Relaxed structures: MoAs2

Shear strain was applied to MoAs2 between [001] and [010]. The strain is the decrease of the right angle between them, in hundredths of a radian. Only the atoms relaxed in the strained cells.

MoAs2 (C2/m), +1.8% shear strain between [001] and [010], relaxed in r2SCAN (VASP):
{"group": "P-1", "cell": {"a": 3.326, "b": 4.817, "c": 6.969, "alpha": 91.42, "beta": 102.97, "gamma": 109.69}, "sites": [["As", "2i", 0.2974, 0.201, 0.3949], ["As", "2i", 0.386, 0.7404, 0.0315], ["Mo", "2i", 0.0502, 0.3939, 0.7023]]}

MoAs2 (C2/m), +1.8% shear strain between [001] and [010], relaxed in PBEsol (VASP):
{"group": "P-1", "cell": {"a": 3.281, "b": 4.8, "c": 6.929, "alpha": 91.86, "beta": 102.86, "gamma": 109.48}, "sites": [["As", "2i", 0.295, 0.1969, 0.3927], ["As", "2i", 0.3865, 0.7401, 0.0323], ["Mo", "2i", 0.0496, 0.3946, 0.701]]}

MoAs2 (C2/m), +1.8% shear strain between [001] and [010], relaxed in LDA (CP2K):
{"group": "P-1", "cell": {"a": 3.262, "b": 4.763, "c": 6.888, "alpha": 91.78, "beta": 102.86, "gamma": 109.52}, "sites": [["As", "2i", 0.2946, 0.1962, 0.3927], ["As", "2i", 0.3868, 0.7408, 0.032], ["Mo", "2i", 0.0498, 0.3945, 0.7013]]}

MoAs2 (C2/m), +3.6% shear strain between [001] and [010], relaxed in r2SCAN (VASP):
{"group": "P-1", "cell": {"a": 3.327, "b": 4.804, "c": 6.946, "alpha": 91.82, "beta": 102.17, "gamma": 109.25}, "sites": [["As", "2i", 0.2963, 0.2008, 0.3943], ["As", "2i", 0.3862, 0.7405, 0.0315], ["Mo", "2i", 0.0525, 0.3941, 0.7024]]}

MoAs2 (C2/m), +3.6% shear strain between [001] and [010], relaxed in PBEsol (VASP):
{"group": "P-1", "cell": {"a": 3.281, "b": 4.786, "c": 6.906, "alpha": 92.26, "beta": 102.06, "gamma": 109.04}, "sites": [["As", "2i", 0.2947, 0.1967, 0.3921], ["As", "2i", 0.3869, 0.7403, 0.0323], ["Mo", "2i", 0.0515, 0.3948, 0.7011]]}

MoAs2 (C2/m), +3.6% shear strain between [001] and [010], relaxed in LDA (CP2K):
{"group": "P-1", "cell": {"a": 3.262, "b": 4.75, "c": 6.865, "alpha": 92.18, "beta": 102.07, "gamma": 109.08}, "sites": [["As", "2i", 0.2942, 0.1961, 0.3921], ["As", "2i", 0.3872, 0.7409, 0.032], ["Mo", "2i", 0.0518, 0.3947, 0.7014]]}

MoAs2 (C2/m), +5.4% shear strain between [001] and [010], relaxed in r2SCAN (VASP):
{"group": "P-1", "cell": {"a": 3.327, "b": 4.79, "c": 6.923, "alpha": 92.22, "beta": 101.38, "gamma": 108.8}, "sites": [["As", "2i", 0.2946, 0.2005, 0.3933], ["As", "2i", 0.3865, 0.7407, 0.0316], ["Mo", "2i", 0.055, 0.3945, 0.7027]]}

MoAs2 (C2/m), +5.4% shear strain between [001] and [010], relaxed in PBEsol (VASP):
{"group": "P-1", "cell": {"a": 3.282, "b": 4.773, "c": 6.883, "alpha": 92.66, "beta": 101.27, "gamma": 108.6}, "sites": [["As", "2i", 0.2938, 0.1964, 0.3912], ["As", "2i", 0.3872, 0.7405, 0.0323], ["Mo", "2i", 0.0538, 0.395, 0.7014]]}

MoAs2 (C2/m), +5.4% shear strain between [001] and [010], relaxed in LDA (CP2K):
{"group": "P-1", "cell": {"a": 3.263, "b": 4.737, "c": 6.843, "alpha": 92.58, "beta": 101.27, "gamma": 108.63}, "sites": [["As", "2i", 0.2932, 0.1958, 0.3912], ["As", "2i", 0.3876, 0.7411, 0.032], ["Mo", "2i", 0.0541, 0.395, 0.7017]]}
